Relaxed structures: PdAl2

Shear strain was applied to PdAl2 between [110] and [001]. The strain is the decrease of the right angle between them, in hundredths of a radian. Only the atoms relaxed in the strained cells.

PdAl2 (Fm-3m), relaxed in HSE12 (our DFT code):
{"group": "Fm-3m", "cell": {"a": 5.896}, "sites": [["Al", "8c", 0.25, 0.25, 0.25], ["Pd", "4a", 0, 0, 0]]}

PdAl2 (Fm-3m), +2.25% shear strain between [110] and [001], relaxed in r2SCAN (our DFT code):
{"group": "C2/m", "cell": {"a": 7.152, "b": 4.174, "c": 4.174, "beta": 124.4}, "sites": [["Al", "4i", 0.2498, 0.5, 0.2546], ["Pd", "2a", 0, 0, 0]]}

PdAl2 (Fm-3m), +2.25% shear strain between [110] and [001], relaxed in PBEsol (VASP):
{"group": "C2/m", "cell": {"a": 7.136, "b": 4.164, "c": 4.164, "beta": 124.4}, "sites": [["Al", "4i", 0.2498, 0.5, 0.2547], ["Pd", "2a", 0, 0, 0]]}

PdAl2 (Fm-3m), +2.25% shear strain between [110] and [001], relaxed in rSCAN (VASP):
{"group": "C2/m", "cell": {"a": 7.148, "b": 4.171, "c": 4.171, "beta": 124.4}, "sites": [["Al", "4i", 0.2498, 0.5, 0.2548], ["Pd", "2a", 0, 0, 0]]}

PdAl2 (Fm-3m), +2.25% shear strain between [110] and [001], relaxed in TM (VASP):
{"group": "C2/m", "cell": {"a": 7.127, "b": 4.159, "c": 4.159, "beta": 124.4}, "sites": [["Al", "4i", 0.2498, 0.5, 0.2549], ["Pd", "2a", 0, 0, 0]]}

PdAl2 (Fm-3m), +2.25% shear strain between [110] and [001], relaxed in HSE06 (our DFT code):
{"group": "C2/m", "cell": {"a": 7.152, "b": 4.174, "c": 4.174, "beta": 124.4}, "sites": [["Al", "4i", 0.2498, 0.5, 0.2537], ["Pd", "2a", 0, 0, 0]]}

PdAl2 (Fm-3m), +2.25% shear strain between [110] and [001], relaxed in HSE12 (our DFT code):
{"group": "C2/m", "cell": {"a": 7.145, "b": 4.169, "c": 4.17, "beta": 124.4}, "sites": [["Al", "4i", 0.2497, 0.5, 0.2537], ["Pd", "2a", 0, 0, 0]]}

PdAl2 (Fm-3m), +4.5% shear strain between [110] and [001], relaxed in r2SCAN (our DFT code):
{"group": "C2/m", "cell": {"a": 7.076, "b": 4.174, "c": 4.175, "beta": 123.54}, "sites": [["Al", "4i", 0.2496, 0.5, 0.2592], ["Pd", "2a", 0, 0, 0]]}

PdAl2 (Fm-3m), +4.5% shear strain between [110] and [001], relaxed in PBEsol (VASP):
{"group": "C2/m", "cell": {"a": 7.06, "b": 4.164, "c": 4.165, "beta": 123.54}, "sites": [["Al", "4i", 0.2495, 0.5, 0.2592], ["Pd", "2a", 0, 0, 0]]}

PdAl2 (Fm-3m), +4.5% shear strain between [110] and [001], relaxed in rSCAN (VASP):
{"group": "C2/m", "cell": {"a": 7.071, "b": 4.171, "c": 4.172, "beta": 123.54}, "sites": [["Al", "4i", 0.2496, 0.5, 0.2593], ["Pd", "2a", 0, 0, 0]]}

PdAl2 (Fm-3m), +4.5% shear strain between [110] and [001], relaxed in TM (VASP):
{"group": "C2/m", "cell": {"a": 7.05, "b": 4.159, "c": 4.16, "beta": 123.54}, "sites": [["Al", "4i", 0.2496, 0.5, 0.2597], ["Pd", "2a", 0, 0, 0]]}

PdAl2 (Fm-3m), +4.5% shear strain between [110] and [001], relaxed in HSE06 (our DFT code):
{"group": "C2/m", "cell": {"a": 7.076, "b": 4.174, "c": 4.175, "beta": 123.54}, "sites": [["Al", "4i", 0.2493, 0.5, 0.2579], ["Pd", "2a", 0, 0, 0]]}

PdAl2 (Fm-3m), +4.5% shear strain between [110] and [001], relaxed in HSE12 (our DFT code):
{"group": "C2/m", "cell": {"a": 7.069, "b": 4.169, "c": 4.17, "beta": 123.54}, "sites": [["Al", "4i", 0.2493, 0.5, 0.2579], ["Pd", "2a", 0, 0, 0]]}

PdAl2 (Fm-3m), +6.75% shear strain between [110] and [001], relaxed in r2SCAN (our DFT code):
{"group": "C2/m", "cell": {"a": 6.999, "b": 4.174, "c": 4.176, "beta": 122.67}, "sites": [["Al", "4i", 0.2491, 0.5, 0.2633], ["Pd", "2a", 0, 0, 0]]}

PdAl2 (Fm-3m), +6.75% shear strain between [110] and [001], relaxed in PBEsol (VASP):
{"group": "C2/m", "cell": {"a": 6.983, "b": 4.164, "c": 4.166, "beta": 122.67}, "sites": [["Al", "4i", 0.2491, 0.5, 0.2634], ["Pd", "2a", 0, 0, 0]]}

PdAl2 (Fm-3m), +6.75% shear strain between [110] and [001], relaxed in LDA (GPAW):
{"group": "C2/m", "cell": {"a": 6.928, "b": 4.131, "c": 4.133, "beta": 122.67}, "sites": [["Al", "4i", 0.2491, 0.5, 0.2633], ["Pd", "2a", 0, 0, 0]]}

PdAl2 (Fm-3m), +6.75% shear strain between [110] and [001], relaxed in rSCAN (VASP):
{"group": "C2/m", "cell": {"a": 6.995, "b": 4.171, "c": 4.173, "beta": 122.67}, "sites": [["Al", "4i", 0.2491, 0.5, 0.2635], ["Pd", "2a", 0, 0, 0]]}

PdAl2 (Fm-3m), +6.75% shear strain between [110] and [001], relaxed in TM (VASP):
{"group": "C2/m", "cell": {"a": 6.974, "b": 4.159, "c": 4.161, "beta": 122.67}, "sites": [["Al", "4i", 0.249, 0.5, 0.2642], ["Pd", "2a", 0, 0, 0]]}

PdAl2 (Fm-3m), +6.75% shear strain between [110] and [001], relaxed in HSE06 (our DFT code):
{"group": "C2/m", "cell": {"a": 6.999, "b": 4.174, "c": 4.176, "beta": 122.67}, "sites": [["Al", "4i", 0.2491, 0.5, 0.2623], ["Pd", "2a", 0, 0, 0]]}

PdAl2 (Fm-3m), +6.75% shear strain between [110] and [001], relaxed in HSE12 (our DFT code):
{"group": "C2/m", "cell": {"a": 6.992, "b": 4.169, "c": 4.172, "beta": 122.67}, "sites": [["Al", "4i", 0.249, 0.5, 0.2623], ["Pd", "2a", 0, 0, 0]]}
